Crystal record: Mg2ScAu (F-43m)

Mg2ScAu was modelled from Mg2ScPd (F-43m) by replacing Pd by Au.

r2SCAN: meta-GGA DFT (our DFT code), gave the structure
HSE06: hybrid DFT (our DFT code), relaxed for itself

Computing times, on virtual CPUs of a shared AMD EPYC server
Method | k-points | One run
r2SCAN (our DFT code) | 9×9×9 | 25 s on 1 CPU
r2SCAN+SOC (our DFT code) | 9×9×9 | 28 s on 1 CPU
HSE06 (our DFT code) | 7×7×7 | 39 s on 2 CPUs
One run is the wall time to compute the 4-atom cell from scratch, at fixed geometry with those k-points, plus any analysis of its bands, orbitals and charges, which differs between methods.

The plasma energy is the unscreened one, from the bands' slopes on the Fermi surface, which was sampled on a fine grid of its own, and not on the k-mesh. It is not the plasmon's energy, which is shifted by transitions between bands. Among metals that have been measured, Drude fits to optical data mostly come within 10% of such values for simple and noble metals. They are up to about 40% lower for transition metals and their compounds, and lower still for strongly correlated ones. Spin-orbit coupling can matter with Au: in tests on metals with 5d elements, it lowered the plasma energy by 5% typically and 17% at most. The resistivity is only the part that phonons cause in a perfect, ordered crystal, by the Boltzmann equation with harmonic phonons and no thermal expansion. ABINIT's is scaled to our DFT code's PBEsol plasma energy. In tests, half of 74 compounds measured 1.1 to 2 times r2SCAN's value, or 1.2 to 2.1 times PBEsol's, in part from their defects. A quarter measured more, carbides often several times as much, and a few about a third less than was computed. Spin-orbit coupling is left out, and can matter with Au: in tests with Ta, W, Re, Ir and Pt, leaving it out put the resistivity 4 to 36% low. HSE06 tends to make a metal's bands too wide and its moments too large, so a GGA is often nearer to measurement.

The crystal is cubic (F-43m). Its primitive cell in extended XYZ format, in Å:
4
Lattice="0 3.3707 3.3707 3.3707 0 3.3707 3.3707 3.3707 0" pbc="T T T"
Mg 3.371 3.371 3.371
Mg 5.056 5.056 5.056
Sc 0 0 0
Au 1.685 1.685 1.685

At 0 K, r2SCAN finds no imaginary vibration in a supercell of 256 atoms.

Property | r2SCAN | HSE06
Formation energy (eV/atom) | −0.461 | −0.438
Volume per atom (Å³) | 19.15 | 19.28
Resistivity from phonons at 300 K (mean over directions), in μΩ cm | 26.5 | n/a
Drude plasma energy (mean over directions), in eV | 3.22 | n/a

It has no band gap in r2SCAN, and the states at the Fermi level are mainly Sc d. It has none in HSE06 either.